Relaxed structures: Ag7CuNi4Sn4

Biaxial strain was applied to Ag7CuNi4Sn4 in the (010) plane. Positive strain is tensile. Indices refer to the conventional cell of the ordered crystal (Pm). The atoms and the rest of the lattice relaxed, so that the only stress is the imposed one.

Ag7CuNi4Sn4 (Pm), -2% biaxial strain in the (010) plane, relaxed in PBE (VASP):
{"group": "Pm", "cell": {"a": 5.694, "b": 4.541, "c": 10.398, "beta": 99.29}, "sites": [["Ag", "1a", 0.3691, 0, 0.9373], ["Ag", "1a", 0.7113, 0, 0.4302], ["Ag", "1a", 0.8675, 0, 0.9025], ["Ag", "1b", 0.1416, 0.5, 0.0542], ["Ag", "1b", 0.6425, 0.5, 0.0899], ["Ag", "1b", 0.7606, 0.5, 0.5863], ["Ag", "1b", 0.9438, 0.5, 0.3506], ["Cu", "1b", 0.278, 0.5, 0.5704], ["Ni", "1a", 0.2317, 0, 0.4284], ["Ni", "1a", 0.4106, 0, 0.1976], ["Ni", "1a", 0.5389, 0, 0.6685], ["Ni", "1b", 0.0972, 0.5, 0.7955], ["Sn", "1a", 0.078, 0, 0.6606], ["Sn", "1a", 0.9466, 0, 0.1861], ["Sn", "1b", 0.4216, 0.5, 0.3302], ["Sn", "1b", 0.5609, 0.5, 0.8116]]}

Ag7CuNi4Sn4 (Pm), -1% biaxial strain in the (010) plane, relaxed in PBE (VASP):
{"group": "Pm", "cell": {"a": 5.752, "b": 4.493, "c": 10.505, "beta": 99.29}, "sites": [["Ag", "1a", 0.3687, 0, 0.9376], ["Ag", "1a", 0.7076, 0, 0.4303], ["Ag", "1a", 0.8683, 0, 0.9013], ["Ag", "1b", 0.143, 0.5, 0.0526], ["Ag", "1b", 0.6435, 0.5, 0.0908], ["Ag", "1b", 0.7608, 0.5, 0.5884], ["Ag", "1b", 0.9435, 0.5, 0.3535], ["Cu", "1b", 0.282, 0.5, 0.5699], ["Ni", "1a", 0.2311, 0, 0.4283], ["Ni", "1a", 0.409, 0, 0.1969], ["Ni", "1a", 0.536, 0, 0.6683], ["Ni", "1b", 0.0998, 0.5, 0.7949], ["Sn", "1a", 0.0786, 0, 0.6592], ["Sn", "1a", 0.9493, 0, 0.1865], ["Sn", "1b", 0.4194, 0.5, 0.3296], ["Sn", "1b", 0.5594, 0.5, 0.8118]]}

Ag7CuNi4Sn4 (Pm), +1% biaxial strain in the (010) plane, relaxed in PBE (VASP):
{"group": "Pm", "cell": {"a": 5.868, "b": 4.401, "c": 10.717, "beta": 99.29}, "sites": [["Ag", "1a", 0.3688, 0, 0.9381], ["Ag", "1a", 0.699, 0, 0.4312], ["Ag", "1a", 0.8718, 0, 0.8981], ["Ag", "1b", 0.1435, 0.5, 0.0499], ["Ag", "1b", 0.6428, 0.5, 0.0924], ["Ag", "1b", 0.7632, 0.5, 0.5933], ["Ag", "1b", 0.9433, 0.5, 0.3597], ["Cu", "1b", 0.2915, 0.5, 0.5688], ["Ni", "1a", 0.2304, 0, 0.4275], ["Ni", "1a", 0.4024, 0, 0.1947], ["Ni", "1a", 0.5309, 0, 0.668], ["Ni", "1b", 0.1069, 0.5, 0.7943], ["Sn", "1a", 0.0817, 0, 0.6561], ["Sn", "1a", 0.9513, 0, 0.1874], ["Sn", "1b", 0.4142, 0.5, 0.3281], ["Sn", "1b", 0.5581, 0.5, 0.8122]]}

Ag7CuNi4Sn4 (Pm), +2% biaxial strain in the (010) plane, relaxed in PBE (VASP):
{"group": "Pm", "cell": {"a": 5.926, "b": 4.353, "c": 10.823, "beta": 99.29}, "sites": [["Ag", "1a", 0.3681, 0, 0.9384], ["Ag", "1a", 0.6944, 0, 0.432], ["Ag", "1a", 0.8736, 0, 0.8963], ["Ag", "1b", 0.1425, 0.5, 0.0487], ["Ag", "1b", 0.6414, 0.5, 0.0928], ["Ag", "1b", 0.7653, 0.5, 0.5962], ["Ag", "1b", 0.9436, 0.5, 0.3632], ["Cu", "1b", 0.2976, 0.5, 0.568], ["Ni", "1a", 0.2304, 0, 0.4269], ["Ni", "1a", 0.3984, 0, 0.1932], ["Ni", "1a", 0.5291, 0, 0.6679], ["Ni", "1b", 0.1106, 0.5, 0.7943], ["Sn", "1a", 0.0842, 0, 0.6543], ["Sn", "1a", 0.9513, 0, 0.1881], ["Sn", "1b", 0.4117, 0.5, 0.327], ["Sn", "1b", 0.5577, 0.5, 0.8125]]}

Ag7CuNi4Sn4 (Pm), +2% biaxial strain in the (010) plane, other dimensions held, relaxed in PBE (VASP):
{"group": "Pm", "cell": {"a": 5.926, "b": 4.447, "c": 10.823, "beta": 99.29}, "sites": [["Ag", "1a", 0.3705, 0, 0.9397], ["Ag", "1a", 0.6968, 0, 0.4326], ["Ag", "1a", 0.8746, 0, 0.8938], ["Ag", "1b", 0.1423, 0.5, 0.0476], ["Ag", "1b", 0.6412, 0.5, 0.0948], ["Ag", "1b", 0.7631, 0.5, 0.5946], ["Ag", "1b", 0.9425, 0.5, 0.3618], ["Cu", "1b", 0.2942, 0.5, 0.5683], ["Ni", "1a", 0.23, 0, 0.4271], ["Ni", "1a", 0.3982, 0, 0.1963], ["Ni", "1a", 0.5301, 0, 0.6689], ["Ni", "1b", 0.1112, 0.5, 0.7916], ["Sn", "1a", 0.0839, 0, 0.6543], ["Sn", "1a", 0.9514, 0, 0.1877], ["Sn", "1b", 0.4122, 0.5, 0.3282], ["Sn", "1b", 0.5578, 0.5, 0.8127]]}
